Relaxed structures: HgZnTe2

The amount of In in HgZnTe2 was varied, by putting it in place of one Zn atom in cells of 32 and 16 atoms. In each cell the atoms and the lattice relaxed.

In substituting for Zn in HgZnTe2 (P-4m2), 12.5% In, relaxed in PBE (VASP):
{"group": "I-42m", "cell": {"a": 12.869, "c": 13.041}, "sites": [["Hg", "16j", 0.0039, 0.254, 0.7533], ["In", "2b", 0, 0, 0.5], ["Te", "8i", 0.1245, 0.1245, 0.8868], ["Te", "8i", 0.1323, 0.1323, 0.378], ["Te", "16j", 0.1246, 0.375, 0.6128], ["Zn", "2a", 0, 0, 0], ["Zn", "4c", 0, 0.5, 0], ["Zn", "8i", 0.2476, 0.2476, 0.0017]]}

In substituting for Zn in HgZnTe2 (P-4m2), 25% In, relaxed in PBE (VASP):
{"group": "I-4m2", "cell": {"a": 9.186, "c": 13.129}, "sites": [["Hg", "8g", 0.243, 0.243, 0], ["In", "2c", 0, 0.5, 0.25], ["Te", "8i", 0, 0.2372, 0.3713], ["Te", "8i", 0, 0.2501, 0.8624], ["Zn", "2d", 0, 0.5, 0.75], ["Zn", "4e", 0, 0, 0.2477]]}
